Relaxed structures: VNbN2

Biaxial strain was applied to VNbN2 in the (11-20) plane. Positive strain is tensile. The atoms and the rest of the lattice relaxed, so that the only stress is the imposed one.

VNbN2 (P-6m2), relaxed in PBE (VASP):
{"group": "P-6m2", "cell": {"a": 2.893, "c": 5.361}, "sites": [["N", "2g", 0, 0, 0.2365], ["Nb", "1f", "2/3", "1/3", 0.5], ["V", "1c", "1/3", "2/3", 0]]}

VNbN2 (P-6m2), +1% biaxial strain in the (11-20) plane, relaxed in PBE (VASP):
{"group": "Amm2", "cell": {"a": 5.414, "b": 2.876, "c": 5.061}, "sites": [["N", "4c", 0.2365, 0, 0.0002], ["Nb", "2b", 0.5, 0, 0.3326], ["V", "2a", 0, 0, 0.6669]]}

VNbN2 (P-6m2), +2% biaxial strain in the (11-20) plane, relaxed in PBE (VASP):
{"group": "Amm2", "cell": {"a": 5.468, "b": 2.86, "c": 5.112}, "sites": [["N", "4c", 0.2365, 0, 0.0005], ["Nb", "2b", 0.5, 0, 0.3321], ["V", "2a", 0, 0, 0.6668]]}

VNbN2 (P-6m2), +3% biaxial strain in the (11-20) plane, relaxed in PBE (VASP):
{"group": "Amm2", "cell": {"a": 5.522, "b": 2.844, "c": 5.162}, "sites": [["N", "4c", 0.2365, 0, 0.0008], ["Nb", "2b", 0.5, 0, 0.3321], ["V", "2a", 0, 0, 0.6663]]}

VNbN2 (P-6m2), +3% biaxial strain in the (11-20) plane, other dimensions held, relaxed in PBE (VASP):
{"group": "Amm2", "cell": {"a": 5.522, "b": 2.893, "c": 5.162}, "sites": [["N", "4c", 0.2372, 0, 0.0006], ["Nb", "2b", 0.5, 0, 0.3328], ["V", "2a", 0, 0, 0.6659]]}
